Relaxed structures: NaOH

In NaOH, every O atom was replaced by S or Se. Each began in the structure of NaOH, and the atoms and the lattice relaxed within its symmetry.

NaSH (Pbcm), relaxed in PBEsol (VASP):
{"group": "Pbcm", "cell": {"a": 3.697, "b": 7.136, "c": 7.475}, "sites": [["H", "4d", 0.3957, 0.0234, 0.25], ["Na", "4c", 0.2164, 0.75, 0], ["S", "4d", 0.2721, 0.0604, 0.75]]}
